Relaxed structures: Sc2HfInC

One point defect at a time was put into Sc2HfInC: In-on-Sc antisite; Hf-on-In antisite. The perfect cell has 30 atoms. Its lattice was held, and the atoms relaxed.

Sc2HfInC (P4/mmm), relaxed in r2SCAN (VASP):
{"group": "P4/mmm", "cell": {"a": 4.53, "c": 4.505}, "sites": [["C", "1b", 0, 0, 0.5], ["Hf", "1a", 0, 0, 0], ["In", "1c", 0.5, 0.5, 0], ["Sc", "2e", 0, 0.5, 0.5]]}

A neutral In-on-Sc antisite in Sc2HfInC (P4/mmm), 30-atom cell, relaxed in r2SCAN (VASP):
{"group": "C2/m", "cell": {"a": 12.778, "b": 9.06, "c": 10.085, "beta": 108.15}, "sites": [["C", "4g", 0, 0.2461, 0], ["C", "8j", 0.1666, 0.2502, 0.6668], ["Hf", "4f", 0.25, 0.25, 0.5], ["Hf", "8j", 0.0842, 0.2539, 0.833], ["In", "2b", 0, 0.5, 0], ["In", "4i", 0.0827, 0, 0.3324], ["In", "4i", 0.0843, 0.5, 0.3375], ["In", "4i", 0.246, 0, 0.9995], ["Sc", "2a", 0, 0, 0], ["Sc", "4h", 0, 0.2521, 0.5], ["Sc", "4i", 0.1629, 0, 0.6638], ["Sc", "4i", 0.1709, 0.5, 0.6662], ["Sc", "8j", 0.1672, 0.2542, 0.1668]]}

A neutral In-on-Sc antisite in Sc2HfInC (P4/mmm), 30-atom cell, relaxed in PBEsol (GPAW):
{"group": "C2/m", "cell": {"a": 12.68, "b": 8.954, "c": 10.032, "beta": 108.57}, "sites": [["C", "4g", 0, 0.2458, 0], ["C", "8j", 0.1666, 0.2503, 0.6668], ["Hf", "4f", 0.25, 0.25, 0.5], ["Hf", "8j", 0.0842, 0.254, 0.8329], ["In", "2b", 0, 0.5, 0], ["In", "4i", 0.0825, 0, 0.3322], ["In", "4i", 0.0844, 0.5, 0.3377], ["In", "4i", 0.2456, 0, 0.9995], ["Sc", "2a", 0, 0, 0], ["Sc", "4h", 0, 0.2522, 0.5], ["Sc", "4i", 0.1625, 0, 0.6633], ["Sc", "4i", 0.1711, 0.5, 0.666], ["Sc", "8j", 0.1672, 0.2546, 0.1668]]}

A neutral Hf-on-In antisite in Sc2HfInC (P4/mmm), 30-atom cell, relaxed in r2SCAN (VASP):
{"group": "C2/m", "cell": {"a": 12.778, "b": 9.06, "c": 10.085, "beta": 108.15}, "sites": [["C", "4e", 0.25, 0.25, 0], ["C", "8j", 0.0841, 0.2476, 0.3363], ["Hf", "2b", 0, 0.5, 0], ["Hf", "4h", 0, 0.2438, 0.5], ["Hf", "8j", 0.1634, 0.2579, 0.1642], ["In", "2a", 0, 0, 0], ["In", "4i", 0.1654, 0, 0.6647], ["In", "4i", 0.1664, 0.5, 0.6643], ["Sc", "4f", 0.25, 0.25, 0.5], ["Sc", "4i", 0.0816, 0.5, 0.3318], ["Sc", "4i", 0.0844, 0, 0.3332], ["Sc", "4i", 0.2494, 0.5, 0.9974], ["Sc", "8j", 0.0829, 0.2523, 0.8328]]}

A neutral Hf-on-In antisite in Sc2HfInC (P4/mmm), 30-atom cell, relaxed in PBEsol (GPAW):
{"group": "C2/m", "cell": {"a": 12.68, "b": 8.954, "c": 10.032, "beta": 108.57}, "sites": [["C", "4e", 0.25, 0.25, 0], ["C", "8j", 0.0839, 0.2479, 0.3358], ["Hf", "2b", 0, 0.5, 0], ["Hf", "4h", 0, 0.244, 0.5], ["Hf", "8j", 0.1637, 0.2574, 0.1646], ["In", "2a", 0, 0, 0], ["In", "4i", 0.1655, 0, 0.6648], ["In", "4i", 0.1667, 0.5, 0.6648], ["Sc", "4f", 0.25, 0.25, 0.5], ["Sc", "4i", 0.0821, 0.5, 0.3331], ["Sc", "4i", 0.0843, 0, 0.3334], ["Sc", "4i", 0.2499, 0.5, 0.9976], ["Sc", "8j", 0.0832, 0.2515, 0.8324]]}
